Relaxed structures: CdZnW2O8

One point defect at a time was put into CdZnW2O8: O vacancy (site 1 of 4); O vacancy (site 2 of 4); W vacancy (4-fold site). The perfect cell has 24 atoms. Its lattice was held, and the atoms relaxed.

A neutral O vacancy (site 2 of 4) in CdZnW2O8 (P2), 24-atom cell, relaxed in PBEsol (VASP):
23
Lattice="-4.7667 0 -4.9866 4.9091 0 -5.0208 4.8379 -5.8424 -0.0171" pbc="T T T"
O 1.341 -2.166 -9.222
O 3.781 -3.651 -8.208
Zn 2.559 -1.814 -7.569
W 4.972 -4.813 -7.527
O 1.384 -3.734 -6.879
O 1.171 -0.646 -6.597
O 3.972 -5.275 -5.984
O 3.746 -2.143 -5.885
O -1.161 -2.128 -5.8
Cd 7.391 -3.979 -5.082
W 0.086 -1.067 -5.053
Cd 2.483 -3.934 -4.982
W 4.817 -1.084 -4.906
O 1.269 -2.143 -4.226
O 1.048 -5.334 -4.055
O 5.928 -5.32 -4.113
O -0.947 -0.642 -3.451
O 3.782 -0.617 -3.446
O 3.741 -3.701 -3.216
W 4.916 -4.849 -2.576
Zn 1.897 -1.434 -2.136
O 1.255 -3.641 -1.861
O 4.019 -5.364 -0.982

A neutral W vacancy (4-fold site) in CdZnW2O8 (P2), 24-atom cell, relaxed in PBEsol (VASP):
23
Lattice="-4.7667 0 -4.9866 4.9091 0 -5.0208 4.8379 -5.8424 -0.0171" pbc="T T T"
O 1.449 -2.226 -9.237
Zn 2.501 -1.655 -7.548
O 1.383 -3.724 -6.945
O 5.02 -3.215 -6.859
O 4.004 -2.338 -6.156
O 1.313 -1.014 -6.213
O 3.791 -5.378 -6.003
O -1.236 -2.226 -5.774
W -0.165 -0.835 -5.184
Cd 7.328 -4.02 -5.029
Cd 2.49 -3.802 -5.012
W 5.145 -0.835 -4.84
O 5.834 -5.305 -4.129
O 1.19 -5.378 -4.022
O 0.977 -2.338 -3.869
O 3.668 -1.014 -3.811
O -1.017 -0.607 -3.418
O -0.039 -3.215 -3.166
O 3.598 -3.724 -3.08
W 4.874 -4.869 -2.519
Zn 2.479 -1.655 -2.476
O 1.089 -0.607 -1.585
O 3.913 -5.305 -0.909
